ZrTaCu2 (P-6m2)

ZrTaCu2 was derived from TiTaCu2 (P-6m2; itself made from Ti by substitution) by replacing Ti by Zr.

Method
Structure relaxed by r2SCAN in a DFT program. Relaxed separately: PBEsol.

Computing times, on virtual CPUs of a shared Intel Xeon (Granite Rapids) server
Method | k-points | One run
r2SCAN | 16×16×4 | 2.4 min on 1 CPU
PBEsol | 16×16×4 | 44 s on 1 CPU
r2SCAN+SOC | 16×16×4 | 92 s on 6 CPUs
One run is the wall time to compute the 4-atom cell from scratch, at fixed geometry with those k-points, plus any analysis of its bands, orbitals and charges, which differs between methods.

A machine-learned potential finds that this structure, once disturbed, distorts and gains at least 159 meV per atom. The plasma energy is the unscreened one, from the bands' slopes on the Fermi surface, which was sampled on a fine grid of its own, and not on the k-mesh. It is not the plasmon's energy, which is shifted by transitions between bands. Among metals that have been measured, Drude fits to optical data mostly come within 10% of such values for simple and noble metals. They are up to about 40% lower for transition metals and their compounds, and lower still for strongly correlated ones. The mean over directions is a root mean square. Spin-orbit coupling can matter with Ta: in tests on metals with 5d elements, it lowered the plasma energy by 5% typically and 17% at most. The product ρλ of resistivity and mean free path follows from the Fermi surface alone, which was sampled on a fine grid of its own, and not on the k-mesh. It assumes one mean free path λ for all electrons, and gives neither ρ nor λ by itself. The smaller it is, the less resistivity a thin film's or wire's surfaces add. As a guide to real films it is rough: among metals that have been measured, fits to resistivity against thickness match it for some, and are larger for most, at times tenfold. The mean over directions is a harmonic one. Spin-orbit coupling can matter with Ta: in tests on W and Pt, it raised ρλ by 10 to 25%.

Structure
{"space_group": "P-6m2 (No. 187)", "abc_angstrom": [2.824, 2.824, 9.359], "angles": [90, 90, 120], "sites": [["Zr", "1e", 0.6667, 0.3333, 0], ["Cu", "2g", 0, 0, 0.2613], ["Ta", "1f", 0.6667, 0.3333, 0.5]]}

Stability
At 0 K, PBEsol finds no imaginary vibration at the zone centre, though the machine-learned potential PET-OMAD-S finds it unstable, with imaginary vibration in a supercell of 64 atoms (down to 53i cm⁻¹). In r2SCAN it is unstable against its elements.

Properties
Method | Formation energy (eV/atom) | Volume per atom (Å³) | Drude plasma energy (mean over directions), in eV | Resistivity times mean free path, ρλ (mean over directions), in 10⁻¹⁶ Ω m²
r2SCAN | 0.283 | 16.16 | 4.16 | 15.5
PBEsol | 0.235 | 15.80 | 4.31 | 13.8

It has no band gap in r2SCAN, and the states at the Fermi level are mainly Zr d and Ta d.